Relaxed structures: RuPdSi4

One point defect at a time was put into RuPdSi4: Ru vacancy; Pd-on-Ru antisite. The perfect cell has 24 atoms. Its lattice was held, and the atoms relaxed.

A neutral Ru vacancy in RuPdSi4 (R-3m), 24-atom cell, relaxed in PBEsol (VASP):
{"group": "R-3m", "cell": {"a": 8.012, "c": 19.763}, "sites": [["Pd", "3a", 0, 0, 0], ["Pd", "9e", 0, 0.5, 0], ["Ru", "9d", 0, 0.5, 0.5], ["Si", "6c", 0, 0, 0.1262], ["Si", "6c", 0, 0, 0.4028], ["Si", "18h", 0.0005, 0.5002, 0.6227], ["Si", "18h", 0.0075, 0.5038, 0.1281]]}

A neutral Pd-on-Ru antisite in RuPdSi4 (R-3m), 24-atom cell, relaxed in PBEsol (VASP):
{"group": "R-3m", "cell": {"a": 8.012, "c": 19.763}, "sites": [["Pd", "3a", 0, 0, 0], ["Pd", "3b", 0, 0, 0.5], ["Pd", "9e", 0, 0.5, 0], ["Ru", "9d", 0, 0.5, 0.5], ["Si", "6c", 0, 0, 0.1276], ["Si", "6c", 0, 0, 0.3761], ["Si", "18h", 0.0017, 0.5009, 0.6221], ["Si", "18h", 0.0064, 0.5032, 0.8732]]}
